Relaxed structures: HgCdSeTe

The Cd and Hg atoms of HgCdSeTe were arranged in different patterns on the sites that they share. All patterns used one cell of 16 atoms with 8 of these sites, and the atoms and the lattice relaxed.

HgCdSeTe (P2221), relaxed in r2SCAN (VASP):
{"group": "P222_1", "cell": {"a": 6.35, "b": 6.361, "c": 6.389}, "sites": [["Cd", "2a", 0.2796, 0, 0.5], ["Hg", "2b", 0.2517, 0.5, 0], ["Se", "2d", 0.5, 0.2542, 0.25], ["Te", "2c", 0, 0.2392, 0.75]]}

HgCdSeTe (P2221), relaxed in PBEsol (VASP):
{"group": "P222_1", "cell": {"a": 6.307, "b": 6.308, "c": 6.322}, "sites": [["Cd", "2a", 0.2774, 0, 0.5], ["Hg", "2b", 0.2543, 0.5, 0], ["Se", "2d", 0.5, 0.2539, 0.25], ["Te", "2c", 0, 0.2403, 0.75]]}

HgCdSeTe (Pm), relaxed in r2SCAN (VASP):
{"group": "Pm", "cell": {"a": 7.776, "b": 4.514, "c": 7.795, "beta": 109.26}, "sites": [["Cd", "1a", 0.9912, 0, 0.0079], ["Cd", "1b", 0.0151, 0.5, 0.488], ["Hg", "1a", 0.4996, 0, 0.5082], ["Hg", "1b", 0.5033, 0.5, 0.9911], ["Se", "1a", 0.1275, 0, 0.3723], ["Se", "1a", 0.6256, 0, 0.8751], ["Te", "1b", 0.1206, 0.5, 0.8707], ["Te", "1b", 0.6299, 0.5, 0.3739]]}

HgCdSeTe (Pm), relaxed in PBEsol (VASP):
{"group": "Pm", "cell": {"a": 7.714, "b": 4.471, "c": 7.734, "beta": 109.36}, "sites": [["Cd", "1a", 0.9915, 0, 0.0077], ["Cd", "1b", 0.0142, 0.5, 0.4887], ["Hg", "1a", 0.4982, 0, 0.5074], ["Hg", "1b", 0.5047, 0.5, 0.991], ["Se", "1a", 0.1274, 0, 0.3727], ["Se", "1a", 0.6257, 0, 0.8746], ["Te", "1b", 0.1215, 0.5, 0.8713], ["Te", "1b", 0.6297, 0.5, 0.3739]]}

HgCdSeTe (I-4m2), relaxed in r2SCAN (VASP):
{"group": "I-4m2", "cell": {"a": 9.018, "c": 12.703}, "sites": [["Cd", "8i", 0, 0.2513, 0.1136], ["Hg", "8i", 0, 0.2482, 0.6201], ["Se", "2a", 0, 0, 0], ["Se", "2b", 0, 0, 0.5], ["Se", "4f", 0, 0.5, 0.5016], ["Te", "8h", 0.2472, 0.2528, 0.25]]}

HgCdSeTe (I-4m2), relaxed in PBEsol (VASP):
{"group": "I-4m2", "cell": {"a": 8.935, "c": 12.608}, "sites": [["Cd", "8i", 0, 0.2511, 0.1141], ["Hg", "8i", 0, 0.2486, 0.6196], ["Se", "2a", 0, 0, 0], ["Se", "2b", 0, 0, 0.5], ["Se", "4f", 0, 0.5, 0.5015], ["Te", "8h", 0.2475, 0.2525, 0.25]]}
